Computed properties of VNbCS (R3m)

This crystal was derived from VNbCN (R3m; itself made from NbN by substitution) by replacing N by S.

PBEsol: plane-wave DFT, gave the structure
MACE-MPA-0: machine-learned potential, relaxed for itself

Computing times, on virtual CPUs of a shared Intel Xeon (Granite Rapids) server
Method | k-points | One run
PBEsol | 14×14×14 | 82 s on 1 CPU
r2SCAN | 14×14×14 | 96 s on 1 CPU
MACE-MPA-0 | n/a | under 1 s on 1 CPU
One run is the wall time to compute the 4-atom cell from scratch, at fixed geometry with those k-points, plus any analysis of its bands, orbitals and charges, which differs between methods.

The formation energy's elemental references include diamond-cubic C and the S8 molecule. The plasma energy is the unscreened one, from the bands' slopes on the Fermi surface, which was sampled on a fine grid of its own, and not on the k-mesh. It is not the plasmon's energy, which is shifted by transitions between bands. Among metals that have been measured, Drude fits to optical data mostly come within 10% of such values for simple and noble metals. They are up to about 40% lower for transition metals and their compounds, and lower still for strongly correlated ones. The mean over directions is a root mean square, and can be far from the value in any one direction: here the values in the basal plane and along c differ by a factor of up to 1.8. The resistivity is only the part that phonons cause in a perfect, ordered crystal, by the Boltzmann equation with harmonic phonons and no thermal expansion. In tests, half of 39 compounds measured 1.2 to 2 times PBEsol's, in part from their defects. A third measured more, carbides often several times as much, and a few somewhat less. The mean over directions is the inverse of the mean conductivity, and is near a polycrystal's value.

The crystal is trigonal (R3m). Its primitive cell in extended XYZ format, in Å:
4
Lattice="3.1621 0 0 -1.581 -2.7385 0 0 1.8256 -5.7073" pbc="T T T"
C 0 0 -0.118
S 0 -1.826 -2.811
V 1.581 -0.913 -1.014
Nb 0 0 -4.618

Property | PBEsol | MACE-MPA-0
Formation energy (eV/atom) | −0.821 | −0.700
Volume per atom (Å³) | 12.36 | 12.85
Resistivity from phonons at 300 K (mean over directions), in μΩ cm | 26.5 | n/a
Drude plasma energy (mean over directions), in eV | 4.04 | n/a

It has no band gap in PBEsol, and the states at the Fermi level are mainly V d and Nb d.

A sample of this composition has been made, with a cell that fits P63/mmc (Rackl, 2020).

At 0 K, PBEsol finds no imaginary vibration in a supercell of 108 atoms, though MACE-MPA-0 finds it unstable, with imaginary vibration in a supercell of 16 atoms (down to 40i cm⁻¹).